Relaxed structures: CoNi2Sn4

In CoNi2Sn4, one Ni atom in 8 was replaced by Mn, Fe or Zn. All runs used one cell of 28 atoms, in which the atoms and the lattice relaxed.

CoNi2Sn4 (R-3m), relaxed in PBEsol:
{"group": "R-3m", "cell": {"a": 4.048, "c": 26.458}, "sites": [["Co", "3a", 0, 0, 0], ["Ni", "6c", 0, 0, 0.0939], ["Sn", "6c", 0, 0, 0.2014], ["Sn", "6c", 0, 0, 0.3774]]}

CoNi2Sn4 (R-3m), relaxed in HSE12s:
{"group": "R-3m", "cell": {"a": 4.038, "c": 26.623}, "sites": [["Co", "3a", 0, 0, 0], ["Ni", "6c", 0, 0, 0.095], ["Sn", "6c", 0, 0, 0.2013], ["Sn", "6c", 0, 0, 0.378]]}

Mn substituting for Ni in CoNi2Sn4 (R-3m), 1 in 8, spin-polarized, relaxed in PBEsol:
{"group": "R3m", "cell": {"a": 8.124, "c": 26.485}, "sites": [["Co", "3a", 0, 0, 0.9981], ["Co", "9b", 0.0003, 0.5001, 0.0004], ["Mn", "3a", 0, 0, 0.9081], ["Ni", "3a", 0, 0, 0.0936], ["Ni", "9b", 0.0008, 0.5004, 0.0938], ["Ni", "9b", 0.1671, 0.3341, 0.2395], ["Sn", "3a", 0, 0, 0.2014], ["Sn", "3a", 0, 0, 0.3777], ["Sn", "3a", 0, 0, 0.6226], ["Sn", "3a", 0, 0, 0.7993], ["Sn", "9b", 0.0007, 0.5003, 0.3775], ["Sn", "9b", 0.0016, 0.5008, 0.7981], ["Sn", "9b", 0.0044, 0.5022, 0.2004], ["Sn", "9b", 0.17, 0.34, 0.9567]]}

Mn substituting for Ni in CoNi2Sn4 (R-3m), 1 in 8, spin-polarized, relaxed in r2SCAN (doubtful):
{"group": "R3m", "cell": {"a": 8.308, "c": 26.164}, "sites": [["Co", "3a", 0, 0, 0.9987], ["Co", "9b", 0.1673, 0.3346, 0.3338], ["Mn", "3a", 0, 0, 0.9065], ["Ni", "3a", 0, 0, 0.0948], ["Ni", "9b", 0.0006, 0.5003, 0.9065], ["Ni", "9b", 0.0017, 0.5008, 0.0935], ["Sn", "3a", 0, 0, 0.202], ["Sn", "3a", 0, 0, 0.38], ["Sn", "3a", 0, 0, 0.62], ["Sn", "3a", 0, 0, 0.7966], ["Sn", "9b", 0.0023, 0.5012, 0.7979], ["Sn", "9b", 0.0084, 0.5042, 0.1997], ["Sn", "9b", 0.1677, 0.3354, 0.7125], ["Sn", "9b", 0.1698, 0.3395, 0.9565]]}

Mn substituting for Ni in CoNi2Sn4 (R-3m), 1 in 8, spin-polarized, relaxed in HSE06 (doubtful):
{"group": "R3m", "cell": {"a": 8.418, "c": 26.038}, "sites": [["Co", "3a", 0, 0, 0.0002], ["Co", "9b", 0.0027, 0.5014, 0.9998], ["Mn", "3a", 0, 0, 0.0948], ["Ni", "3a", 0, 0, 0.9033], ["Ni", "9b", 0.1672, 0.3343, 0.428], ["Ni", "9b", 0.1682, 0.3364, 0.2386], ["Sn", "3a", 0, 0, 0.2049], ["Sn", "3a", 0, 0, 0.3837], ["Sn", "3a", 0, 0, 0.617], ["Sn", "3a", 0, 0, 0.7979], ["Sn", "9b", 0.0025, 0.5012, 0.6161], ["Sn", "9b", 0.0078, 0.5039, 0.3805], ["Sn", "9b", 0.1676, 0.3353, 0.536], ["Sn", "9b", 0.1728, 0.3456, 0.1338]]}

Mn substituting for Ni in CoNi2Sn4 (R-3m), 1 in 8, spin-polarized, relaxed in HSE12s (doubtful):
{"group": "R3m", "cell": {"a": 8.517, "c": 26.485}, "sites": [["Co", "3a", 0, 0, 0.9972], ["Co", "9b", 0.0058, 0.5029, 0.9994], ["Mn", "3a", 0, 0, 0.0938], ["Ni", "3a", 0, 0, 0.9038], ["Ni", "9b", 0.1679, 0.3359, 0.4267], ["Ni", "9b", 0.1682, 0.3365, 0.2387], ["Sn", "3a", 0, 0, 0.2066], ["Sn", "3a", 0, 0, 0.3874], ["Sn", "3a", 0, 0, 0.6146], ["Sn", "3a", 0, 0, 0.798], ["Sn", "9b", 0.0086, 0.5043, 0.3768], ["Sn", "9b", 0.1672, 0.3343, 0.949], ["Sn", "9b", 0.1683, 0.3366, 0.5375], ["Sn", "9b", 0.1712, 0.3424, 0.1381]]}

Fe substituting for Ni in CoNi2Sn4 (R-3m), 1 in 8, spin-polarized, relaxed in PBEsol:
{"group": "R3m", "cell": {"a": 8.115, "c": 26.405}, "sites": [["Co", "3a", 0, 0, 0.9978], ["Co", "9b", 0.0005, 0.5003, 0.0001], ["Fe", "3a", 0, 0, 0.9089], ["Ni", "3a", 0, 0, 0.0931], ["Ni", "9b", 0.0002, 0.5001, 0.0939], ["Ni", "9b", 0.1671, 0.3343, 0.2391], ["Sn", "3a", 0, 0, 0.2014], ["Sn", "3a", 0, 0, 0.3778], ["Sn", "3a", 0, 0, 0.6223], ["Sn", "3a", 0, 0, 0.7993], ["Sn", "9b", 0.0007, 0.5003, 0.7986], ["Sn", "9b", 0.0011, 0.5006, 0.3774], ["Sn", "9b", 0.1673, 0.3346, 0.5348], ["Sn", "9b", 0.1692, 0.3383, 0.9559]]}

Fe substituting for Ni in CoNi2Sn4 (R-3m), 1 in 8, spin-polarized, relaxed in r2SCAN (doubtful):
{"group": "R3m", "cell": {"a": 8.304, "c": 26.025}, "sites": [["Co", "3a", 0, 0, 0.9984], ["Co", "9b", 0.0007, 0.5004, 0.0002], ["Fe", "3a", 0, 0, 0.9068], ["Ni", "3a", 0, 0, 0.0948], ["Ni", "9b", 0.0006, 0.5003, 0.0938], ["Ni", "9b", 0.167, 0.334, 0.2395], ["Sn", "3a", 0, 0, 0.2017], ["Sn", "3a", 0, 0, 0.3802], ["Sn", "3a", 0, 0, 0.6204], ["Sn", "3a", 0, 0, 0.7981], ["Sn", "9b", 0.0009, 0.5004, 0.7982], ["Sn", "9b", 0.0035, 0.5017, 0.2008], ["Sn", "9b", 0.1673, 0.3346, 0.9543], ["Sn", "9b", 0.1679, 0.3358, 0.713]]}

Fe substituting for Ni in CoNi2Sn4 (R-3m), 1 in 8, spin-polarized, relaxed in HSE06 (doubtful):
{"group": "R3m", "cell": {"a": 8.408, "c": 25.898}, "sites": [["Co", "3a", 0, 0, 0.0008], ["Co", "9b", 0.0002, 0.5001, 0.9998], ["Fe", "3a", 0, 0, 0.0953], ["Ni", "3a", 0, 0, 0.9045], ["Ni", "9b", 0.1669, 0.3338, 0.4285], ["Ni", "9b", 0.1673, 0.3347, 0.2379], ["Sn", "3a", 0, 0, 0.2028], ["Sn", "3a", 0, 0, 0.3834], ["Sn", "3a", 0, 0, 0.6162], ["Sn", "3a", 0, 0, 0.7983], ["Sn", "9b", 0.0005, 0.5002, 0.616], ["Sn", "9b", 0.0039, 0.5019, 0.3824], ["Sn", "9b", 0.1673, 0.3347, 0.5357], ["Sn", "9b", 0.1703, 0.3406, 0.1325]]}

Fe substituting for Ni in CoNi2Sn4 (R-3m), 1 in 8, spin-polarized, relaxed in HSE12s (doubtful):
{"group": "R3m", "cell": {"a": 8.498, "c": 26.316}, "sites": [["Co", "3a", 0, 0, 0.999], ["Co", "9b", 0.0033, 0.5017, 0.9997], ["Fe", "3a", 0, 0, 0.0938], ["Ni", "3a", 0, 0, 0.9046], ["Ni", "9b", 0.1673, 0.3347, 0.2387], ["Ni", "9b", 0.1677, 0.3355, 0.4267], ["Sn", "3a", 0, 0, 0.2039], ["Sn", "3a", 0, 0, 0.3862], ["Sn", "3a", 0, 0, 0.6149], ["Sn", "3a", 0, 0, 0.7987], ["Sn", "9b", 0.0047, 0.5024, 0.3787], ["Sn", "9b", 0.1673, 0.3346, 0.9489], ["Sn", "9b", 0.1677, 0.3354, 0.5374], ["Sn", "9b", 0.1695, 0.339, 0.1363]]}

Zn substituting for Ni in CoNi2Sn4 (R-3m), 1 in 8, relaxed in PBEsol:
{"group": "R3m", "cell": {"a": 8.166, "c": 26.439}, "sites": [["Co", "3a", 0, 0, 0.9985], ["Co", "9b", 0.1682, 0.3365, 0.3344], ["Ni", "3a", 0, 0, 0.0932], ["Ni", "9b", 0.0009, 0.5004, 0.0944], ["Ni", "9b", 0.0021, 0.501, 0.9064], ["Sn", "3a", 0, 0, 0.2007], ["Sn", "3a", 0, 0, 0.3784], ["Sn", "3a", 0, 0, 0.623], ["Sn", "3a", 0, 0, 0.7962], ["Sn", "9b", 0.0036, 0.5018, 0.7971], ["Sn", "9b", 0.0133, 0.5066, 0.1991], ["Sn", "9b", 0.1677, 0.3354, 0.7104], ["Sn", "9b", 0.1736, 0.3473, 0.9588], ["Zn", "3a", 0, 0, 0.9079]]}

Zn substituting for Ni in CoNi2Sn4 (R-3m), 1 in 8, relaxed in r2SCAN:
{"group": "R3m", "cell": {"a": 8.208, "c": 26.557}, "sites": [["Co", "3a", 0, 0, 0.9987], ["Co", "9b", 0.1683, 0.3367, 0.3343], ["Ni", "3a", 0, 0, 0.0935], ["Ni", "9b", 0.0009, 0.5004, 0.0945], ["Ni", "9b", 0.0021, 0.5011, 0.9061], ["Sn", "3a", 0, 0, 0.2005], ["Sn", "3a", 0, 0, 0.3784], ["Sn", "3a", 0, 0, 0.6227], ["Sn", "3a", 0, 0, 0.7962], ["Sn", "9b", 0.0034, 0.5017, 0.7973], ["Sn", "9b", 0.0128, 0.5064, 0.1989], ["Sn", "9b", 0.1676, 0.3353, 0.7106], ["Sn", "9b", 0.1738, 0.3476, 0.9589], ["Zn", "3a", 0, 0, 0.9081]]}

Zn substituting for Ni in CoNi2Sn4 (R-3m), 1 in 8, relaxed in HSE06:
{"group": "R3m", "cell": {"a": 8.156, "c": 26.712}, "sites": [["Co", "3a", 0, 0, 0.9982], ["Co", "9b", 0.1685, 0.3369, 0.3345], ["Ni", "3a", 0, 0, 0.0937], ["Ni", "9b", 0.001, 0.5005, 0.095], ["Ni", "9b", 0.003, 0.5015, 0.9057], ["Sn", "3a", 0, 0, 0.2001], ["Sn", "3a", 0, 0, 0.3782], ["Sn", "3a", 0, 0, 0.6229], ["Sn", "3a", 0, 0, 0.7966], ["Sn", "9b", 0.0037, 0.5018, 0.7969], ["Sn", "9b", 0.0151, 0.5075, 0.1985], ["Sn", "9b", 0.1674, 0.3349, 0.7108], ["Sn", "9b", 0.175, 0.35, 0.9592], ["Zn", "3a", 0, 0, 0.9083]]}

Zn substituting for Ni in CoNi2Sn4 (R-3m), 1 in 8, relaxed in HSE12s:
{"group": "R3m", "cell": {"a": 8.154, "c": 26.631}, "sites": [["Co", "3a", 0, 0, 0.0016], ["Co", "9b", 0.003, 0.5015, 0.9987], ["Ni", "3a", 0, 0, 0.9064], ["Ni", "9b", 0.1671, 0.3342, 0.238], ["Ni", "9b", 0.1682, 0.3365, 0.4281], ["Sn", "3a", 0, 0, 0.2031], ["Sn", "3a", 0, 0, 0.3773], ["Sn", "3a", 0, 0, 0.6213], ["Sn", "3a", 0, 0, 0.7999], ["Sn", "9b", 0.0173, 0.5087, 0.3747], ["Sn", "9b", 0.1667, 0.3334, 0.9553], ["Sn", "9b", 0.1685, 0.337, 0.5367], ["Sn", "9b", 0.1747, 0.3495, 0.1348], ["Zn", "3a", 0, 0, 0.0917]]}
